Ca3Ta2O3Se4 (P63)

Ca3Ta2O3Se4 was built from Ba3V2O3S4 (P63) by replacing V by Ta, then replacing Ba by Ca, then replacing S by Se.

Method
We optimised the atoms and lattice with plane-wave PBEsol, keeping the symmetry. For comparison we relaxed it with the hybrid HSE06, the machine-learned potential SevenNet-l3i5 and r2SCAN.

Computing times, on virtual CPUs of a shared AMD EPYC server
Method | k-points | One run
PBEsol | 4×4×5 | 83 s on 1 CPU
r2SCAN | 4×4×5 | 52 s on 2 CPUs
HSE06 | 4×4×5 | 2.3 min on 12 CPUs
HSE12s | 4×4×5 | 2.2 min on 12 CPUs
SevenNet-l3i5 | n/a | under 1 s on 1 CPU
One run is the wall time to compute the 24-atom cell from scratch, at fixed geometry with those k-points, plus any analysis of its bands, orbitals and charges, which differs between methods.

PBEsol: This metal's shear constants change too much with the k-mesh or smearing to give. HSE06 tends to make a metal's bands too wide and its moments too large, so a GGA is often nearer to measurement. The density of states is a broadened average over interpolated bands, and can be 20% or more from the value at the Fermi level itself. A review of the runs doubts the density of states, as the average over energy may be far from the value at the Fermi level itself, and can even change the other way.

Structure
Hexagonal, P63 (No. 173), with a = 9.781 Å, c = 5.678 Å
O 6c (0.5476, 0.1263, 0.235)
Se 2b (1/3, 2/3, 0.208), 6c (0.2444, 0.2118, 0.022)
Ta 2a (0, 0, 0.272), 2b (2/3, 1/3, 0.138)
Ca 6c (0.0448, 0.3750, 0.016)

Properties
Property | Method and value
Formation energy (eV/atom) | PBEsol gives −2.011, HSE06 gives −2.091, SevenNet-l3i5 gives −1.971, r2SCAN gives −2.204
Volume per atom (Å³) | PBEsol gives 19.60, HSE06 gives 20.28, SevenNet-l3i5 gives 20.74, r2SCAN gives 20.19
Bulk modulus (GPa) | SevenNet-l3i5 gives 49
Density of states within 0.4 eV of E_F (states/eV per atom) | PBEsol gives 0.28, HSE06 gives 0.22, r2SCAN gives 0.26

It has no band gap in PBEsol, and the states at the Fermi level are mainly Ta d. It has none in HSE06 or HSE12s either.

Stability
At 0 K, SevenNet-l3i5 finds it unstable, with imaginary vibration at the zone centre (down to 29i cm⁻¹).